LaAgV2O6 (P4/mmm)

LaAgV2O6 was modelled from LaAgTi2O6 (P4/mmm; itself made from SrTiO3 by substitution) by replacing Ti by V.

Method
VASP relaxed the cell in PBE, with PBE PAW potentials (O, V_sv, Ag, La), a 520 eV cutoff, Gaussian smearing of 0.1 eV. A copy was also relaxed with the machine-learned potential MACE-MPA-0.

Computing times, on virtual CPUs of a shared server
Method | k-points | One run
PBE (VASP) | 9×9×4 | 3.3 min on 4 CPUs
MACE-MPA-0 | n/a | 1 s on 1 CPU
One run is the wall time to compute the 10-atom cell from scratch, at fixed geometry with those k-points, plus any analysis of its bands, orbitals and charges, which differs between methods.

A machine-learned potential finds that this structure, once disturbed, distorts and gains at least 22 meV per atom. PBE often misses the gap of magnetic compounds like this one. The density of states is a broadened average over interpolated bands, and can be 20% or more from the value at the Fermi level itself. Bulk LaAgV2O6 was computed with parallel spins. At its relaxed geometry under PBE, one antiparallel start ends about 50 meV per magnetic atom higher, and no other order was tried.

Structure
The crystal is tetragonal, P4/mmm (No. 123), with a = 3.847 Å, c = 7.716 Å. Its sites are O 4i (0, 1/2, 0.236), 1c (1/2, 1/2, 0), 1d (1/2, 1/2, 1/2); V 2h (1/2, 1/2, 0.261); Ag 1b (0, 0, 1/2); La 1a (0, 0, 0).

Properties
Formation energy (eV/atom): PBE gives −2.332
Spin moment per atom (μB): PBE gives 0.18
Volume per atom (Å³): PBE gives 11.42, MACE-MPA-0 gives 11.90
Bulk modulus (GPa): MACE-MPA-0 gives 183
Density of states at E_F (states/eV per atom): PBE gives 0.30

It has no band gap in PBE, and the states at the Fermi level are mainly V d.

Stability
At 0 K, MACE-MPA-0 finds it unstable, with imaginary vibration at the zone centre (down to 173i cm⁻¹).